Relaxed structures: Ag3PO4

One point defect at a time was put into Ag3PO4: Ag vacancy; H interstitial. The perfect cell has 32 atoms. Its lattice was held, and the atoms relaxed.

Ag3PO4 (R3c), relaxed in PBEsol:
{"group": "R3c", "cell": {"a": 8.387, "c": 10.619}, "sites": [["Ag", "18b", 0.0452, 0.268, 0.0023], ["O", "6a", 0, 0, 0.0777], ["O", "18b", 0.0806, 0.2018, 0.2726], ["P", "6a", 0, 0, 0.2279]]}

A neutral Ag vacancy in Ag3PO4 (R3c), 32-atom cell, relaxed in PBEsol:
31
Lattice="8.3873 0 0 -4.1936 -7.2636 0 4.1936 2.4212 -7.0796" pbc="T T T"
Ag 11.233 0.817 -7.055
P 4.164 -2.447 -6.411
O 0.071 -5.035 -6.229
O 2.78 -3.039 -5.999
O 5.327 -3.309 -5.889
O 4.292 -0.983 -5.905
Ag 6.35 -0.292 -5.434
Ag 4.945 -5.347 -5.277
Ag 1.307 -1.632 -5.28
P 0.038 -4.88 -4.67
O 8.388 -0.038 -4.475
O -0.112 -3.386 -4.262
O -1.171 -5.688 -4.105
O 1.379 -5.455 -4.104
Ag 6.286 -2.707 -3.604
Ag 3.429 -0.517 -3.57
Ag 2.903 -4.044 -3.472
P 8.395 0.002 -2.877
O 4.229 -2.439 -2.691
O 4.353 -5.795 -2.429
O 1.207 -0.861 -2.388
O 7.054 -0.618 -2.392
Ag 1.298 -6.456 -1.795
Ag -2.084 -5.057 -1.791
Ag 0.767 -2.927 -1.779
P 4.161 -2.387 -1.093
O -0.001 -4.847 -0.925
O 4.088 -0.88 -0.676
O 2.933 -3.16 -0.609
O 5.497 -3.007 -0.568
Ag 2.08 -0.275 -0.019

A neutral Ag vacancy in Ag3PO4 (R3c), 32-atom cell, relaxed in r2SCAN:
31
Lattice="8.5121 0 0 -4.2561 -7.3717 0 4.2561 2.4572 -6.9668" pbc="T T T"
P 4.215 -2.484 -6.262
O 0.053 -5.068 -6.09
O 2.889 -3.147 -5.798
O 4.273 -1.015 -5.78
O 5.425 -3.273 -5.732
Ag 6.385 -0.14 -5.402
Ag 5.127 -5.441 -5.265
Ag 1.178 -1.763 -5.325
P 0.033 -4.971 -4.545
O 8.524 -0.025 -4.42
O -0.02 -3.492 -4.076
O -1.217 -5.712 -3.995
O 1.329 -5.637 -3.992
Ag 6.412 -2.596 -3.649
Ag 3.341 -0.551 -3.554
Ag 3.014 -4.205 -3.48
P 8.516 -0.005 -2.849
O 4.276 -2.47 -2.654
O 4.34 -5.922 -2.363
O 7.196 -0.677 -2.378
O 1.217 -0.822 -2.335
Ag -2.164 -5.044 -1.805
Ag 0.903 -3.031 -1.786
Ag 1.372 -6.572 -1.681
P 4.237 -2.419 -1.084
O -0.027 -4.955 -0.865
O 2.996 -3.16 -0.579
O 5.551 -3.08 -0.569
O 4.208 -0.931 -0.635
Ag 2.106 -0.163 -0.106
Ag 7.213 -1.666 -0.035

A neutral H interstitial in Ag3PO4 (R3c), 32-atom cell, relaxed in PBEsol:
33
Lattice="8.3873 0 0 -4.1936 -7.2636 0 4.1936 2.4212 -7.0796" pbc="T T T"
Ag 7.298 -2.814 -6.995
P 4.038 -2.683 -6.453
O 5.122 -3.818 -6.33
O 7.997 -4.771 -6.103
O 2.653 -3.246 -6.044
O 4.391 -1.44 -5.589
Ag 9.307 -1.76 -5.361
Ag 6.401 -0.542 -5.282
O 1.488 -5.554 -4.558
P 0.047 -4.958 -4.611
Ag 5.416 -5.004 -4.464
O 8.349 0.164 -4.345
O 0.074 -3.52 -3.959
O -0.932 -5.889 -3.855
Ag 2.969 -3.867 -3.714
Ag 3.039 -0.948 -3.732
Ag 6.565 -2.662 -3.291
P 8.326 0.111 -2.781
O 4.515 -2.471 -2.517
O 1.225 -0.645 -2.302
O 4.154 -5.669 -2.243
O 7.036 -0.55 -2.232
Ag 1.434 -5.894 -2.135
Ag 1.128 -2.97 -1.862
Ag 6.129 -5.004 -1.624
P 4.358 -2.307 -0.978
O -0.194 -4.707 -0.898
O 4.107 -0.744 -0.758
O 3.059 -3.026 -0.52
O 5.572 -2.788 -0.18
Ag -0.739 -1.897 -0.116
H 4.641 -0.163 -0.084
Ag 1.774 -0.442 -0.035
